Relaxed structures: VMoC

In VMoC, one C atom in 8 was replaced by B, P or S. All runs used one cell of 24 atoms, in which the atoms and the lattice relaxed.

VMoC (Pca21), relaxed in r2SCAN:
{"group": "Pca2_1", "cell": {"a": 5.911, "b": 4.598, "c": 5.115}, "sites": [["C", "4a", 0.1258, 0.7683, 0.7517], ["Mo", "4a", 0.131, 0.4933, 0.4229], ["V", "4a", 0.1361, 0.0125, 0.0754]]}

VMoC (Pca21), relaxed in PBEsol:
{"group": "Pca2_1", "cell": {"a": 5.869, "b": 4.582, "c": 5.082}, "sites": [["C", "4a", 0.125, 0.7674, 0.7515], ["Mo", "4a", 0.1298, 0.4954, 0.422], ["V", "4a", 0.1343, 0.0104, 0.0765]]}

B substituting for C in VMoC (Pca21), 1 in 8, relaxed in r2SCAN:
24
Lattice="0 4.6051 5.1405 -0.0016 -4.5993 5.1353 5.9234 -4.6012 -0.0035" pbc="T T T"
C 5.188 -3.532 1.291
C 2.216 -1.065 1.29
Mo 0.797 -2.317 2.187
Mo 3.738 -2.272 2.159
V 5.123 -4.654 2.952
V 2.166 0.062 2.95
C 3.705 -3.527 3.847
C 0.751 -1.065 3.863
Mo 5.146 -6.871 4.738
Mo 2.192 -2.334 4.745
Mo 5.127 -2.242 4.718
Mo 2.173 2.264 4.749
V 3.743 -4.686 5.477
V 0.809 -4.54 5.522
V 3.77 -0.052 5.539
V 0.835 0.055 5.505
B 5.171 -3.529 6.429
C 2.215 -1.065 6.43
Mo 0.78 -2.33 7.308
Mo 3.729 -2.242 7.343
V 5.088 -4.687 8.132
V 2.147 0.073 8.087
C 3.7 -3.526 9.009
C 0.754 -1.062 8.997

B substituting for C in VMoC (Pca21), 1 in 8, relaxed in PBEsol:
24
Lattice="-0.0006 4.5895 5.1063 -0.0014 -4.5846 5.1019 5.8812 -4.5866 -0.0033" pbc="T T T"
C 5.154 -3.517 1.281
C 2.206 -1.066 1.281
Mo 3.705 -2.274 2.141
Mo 0.785 -2.3 2.169
V 5.096 -4.63 2.938
V 2.159 0.052 2.937
C 3.674 -3.512 3.822
C 0.74 -1.066 3.836
Mo 5.116 -6.859 4.703
Mo 2.183 -2.316 4.709
Mo 5.098 -2.245 4.682
Mo 2.164 2.265 4.714
V 3.706 -4.664 5.446
V 0.792 -4.536 5.492
V 0.821 0.045 5.473
V 3.732 -0.043 5.507
B 5.137 -3.519 6.386
C 2.204 -1.066 6.386
Mo 0.768 -2.313 7.255
Mo 3.693 -2.244 7.29
V 2.141 0.063 8.039
V 5.064 -4.662 8.086
C 3.669 -3.511 8.948
C 0.743 -1.064 8.938

P substituting for C in VMoC (Pca21), 1 in 8, relaxed in r2SCAN:
24
Lattice="-0.0183 4.6358 5.2321 -0.024 -4.6098 5.2083 5.9748 -4.6191 -0.0365" pbc="T T T"
C 5.244 -3.522 1.29
C 2.24 -1.049 1.292
Mo 0.846 -2.266 2.226
Mo 3.764 -2.274 2.161
V 5.166 -4.657 2.952
V 2.174 0.088 2.968
C 3.712 -3.521 3.836
C 0.766 -1.072 3.901
Mo 5.143 -2.227 4.727
Mo 5.182 -6.889 4.785
Mo 2.202 -2.348 4.81
Mo 2.165 2.297 4.825
V 3.673 -4.76 5.395
V 0.957 0.063 5.482
V 0.8 -4.534 5.594
V 3.782 -0.009 5.662
C 2.214 -1.064 6.513
P 5.214 -3.681 6.553
Mo 0.758 -2.31 7.41
Mo 3.702 -2.182 7.492
V 2.118 0.095 8.197
V 4.99 -4.766 8.46
C 0.724 -1.043 9.131
C 3.654 -3.486 9.186

P substituting for C in VMoC (Pca21), 1 in 8, relaxed in PBEsol:
24
Lattice="-0.0257 4.6202 5.2003 -0.0265 -4.5871 5.1702 5.9365 -4.6031 -0.0452" pbc="T T T"
C 5.213 -3.494 1.273
C 2.226 -1.051 1.279
Mo 3.731 -2.267 2.139
Mo 0.825 -2.25 2.197
V 5.144 -4.624 2.93
V 2.169 0.077 2.947
C 3.681 -3.5 3.8
C 0.753 -1.073 3.862
Mo 5.151 -6.86 4.737
Mo 5.129 -2.257 4.696
Mo 2.198 -2.32 4.766
Mo 2.149 2.305 4.788
V 3.619 -4.723 5.352
V 0.96 0.076 5.42
V 0.773 -4.521 5.564
V 3.737 0.013 5.627
P 5.191 -3.727 6.519
C 2.201 -1.056 6.461
Mo 0.735 -2.269 7.35
Mo 3.669 -2.195 7.413
V 2.102 0.091 8.142
V 4.945 -4.732 8.449
C 3.611 -3.445 9.117
C 0.701 -1.036 9.073

S substituting for C in VMoC (Pca21), 1 in 8, relaxed in r2SCAN:
24
Lattice="-0.0261 4.6401 5.2243 -0.029 -4.5972 5.1856 5.9807 -4.6168 -0.0512" pbc="T T T"
C 5.245 -3.513 1.275
C 2.235 -1.051 1.286
Mo 0.834 -2.267 2.204
Mo 3.757 -2.277 2.152
V 5.159 -4.655 2.933
V 2.165 0.091 2.956
C 3.716 -3.517 3.826
C 0.76 -1.071 3.877
Mo 5.18 -6.87 4.75
Mo 5.172 -2.246 4.705
Mo 2.199 -2.333 4.786
Mo 2.166 2.316 4.804
V 3.669 -4.719 5.408
V 0.943 0.092 5.443
V 0.79 -4.517 5.566
V 3.774 0.011 5.639
S 5.248 -3.727 6.546
C 2.203 -1.045 6.479
Mo 0.748 -2.291 7.382
Mo 3.698 -2.184 7.418
V 2.132 0.09 8.175
V 4.973 -4.737 8.457
C 3.635 -3.447 9.142
C 0.707 -1.022 9.096

S substituting for C in VMoC (Pca21), 1 in 8, relaxed in PBEsol:
24
Lattice="-0.0254 4.6196 5.1841 -0.0223 -4.5847 5.1526 5.9401 -4.6041 -0.0433" pbc="T T T"
C 5.211 -3.499 1.269
C 2.223 -1.057 1.28
Mo 3.729 -2.275 2.136
Mo 0.818 -2.257 2.188
V 5.142 -4.63 2.923
V 2.163 0.074 2.944
C 3.689 -3.502 3.799
C 0.752 -1.072 3.852
Mo 5.158 -6.859 4.72
Mo 2.197 -2.317 4.749
Mo 5.144 -2.257 4.676
Mo 2.155 2.309 4.769
V 3.625 -4.696 5.375
V 0.941 0.079 5.417
V 0.776 -4.519 5.546
V 3.74 0.011 5.599
C 2.203 -1.054 6.438
S 5.207 -3.724 6.496
Mo 0.738 -2.272 7.326
Mo 3.671 -2.203 7.368
V 2.13 0.072 8.125
V 4.972 -4.709 8.405
C 0.707 -1.032 9.041
C 3.617 -3.442 9.08
